Relaxed structures: WO3

Films of WO3 with (101) faces were cut to different thicknesses. Each has the bulk's composition, and bare surfaces. The in-plane lattice was held at the bulk's, and all atoms relaxed.

The (101) surface of WO3 (P4/ncc), 6.6 Å film, relaxed in PBEsol (VASP):
24
Lattice="9.4416 0 0 0 5.272 0 0 0 19.3537" pbc="T T F"
O 4.792 4.83 6.683
O 6.737 2.081 7.231
O 3.211 1.644 7.397
O 9.39 1.391 7.842
O 8.583 4.056 7.797
W 3.841 0.146 7.975
O 1.96 4.702 8.076
W 7.886 2.484 8.413
W 0.426 5.194 8.899
O 4.095 3.567 9.143
O 4.973 0.906 9.352
O 7.846 0.664 9.606
O 6.77 3.3 9.748
O 0.201 3.542 10.002
O 1.08 0.931 10.211
W 4.748 2.558 10.455
W 6.73 5.12 10.941
O 3.215 2.066 11.278
W 1.334 2.782 11.379
O 5.226 4.027 11.512
O 6.033 1.42 11.557
O 1.963 4.281 11.956
O 7.879 4.717 12.123
O 0.382 2.194 12.671

The (101) surface of WO3 (P4/ncc), 11.0 Å film, relaxed in PBEsol (VASP):
40
Lattice="9.4416 0 0 0 5.272 0 0 0 23.7633" pbc="T T F"
W 0.463 0.022 6.905
O 7.024 2.145 7.311
O 3.703 1.232 7.37
O 8.608 4.211 7.381
O 0.143 1.651 7.487
O 1.935 4.639 7.533
O 4.56 3.974 7.717
W 3.799 5.254 8.619
W 7.999 2.619 8.657
O 2.431 1.327 9.608
O 0.282 3.065 9.609
O 7.018 3.826 9.594
O 5.199 0.504 9.715
O 7.758 1.162 9.74
O 2.862 4 9.887
W 1.76 2.673 10.632
W 6.685 0.018 10.902
O 0.904 1.409 11.763
O 5.527 4.061 11.778
O 3.468 2.325 11.889
O 8.152 4.961 11.874
O 6.092 1.425 11.985
O 1.274 4.045 12
W 4.935 2.654 12.862
W 0.418 0.037 13.132
O 8.758 1.364 13.876
O 6.42 3.14 14.048
O 3.862 3.798 14.024
O 1.897 0.429 14.155
O 4.602 1.19 14.17
O 9.189 3.963 14.155
W 7.82 2.618 15.144
W 3.621 5.255 15.107
O 7.06 1.338 16.047
O 0.243 2.003 16.231
O 2.035 4.287 16.276
O 3.011 1.575 16.382
O 7.916 3.868 16.393
O 4.595 4.781 16.452
W 1.715 2.658 16.858
